Relaxed structures: NaBiTi2O6

The crystal structure of NaBiTi2O6 at 4 GPa was changed from P4mm to R3 or Cmm2. The composition was held, and the atoms and the lattice relaxed at 4 GPa within each structure's symmetry.

NaBiTi2O6 (R3), at 4 GPa, relaxed in LDA (VASP):
{"group": "R3", "cell": {"a": 5.364, "c": 13.194}, "sites": [["Bi", "3a", 0, 0, 0.2214], ["Na", "3a", 0, 0, 0.7283], ["O", "9b", 0.0037, 0.5677, 0.2496], ["O", "9b", 0.0119, 0.4383, 0.7537], ["Ti", "3a", 0, 0, 0.4878], ["Ti", "3a", 0, 0, 0.9867]]}

NaBiTi2O6 (Cmm2), at 4 GPa, relaxed in LDA (VASP):
{"group": "Cmm2", "cell": {"a": 7.578, "b": 7.578, "c": 3.943}, "sites": [["Bi", "2b", 0, 0.5, 0.419], ["Na", "2a", 0, 0, 0.4397], ["O", "4c", 0.25, 0.25, 0.5394], ["O", "4d", 0.2418, 0.5, 0.0662], ["O", "4e", 0, 0.2578, 0.0664], ["Ti", "4c", 0.25, 0.25, 0.9887]]}
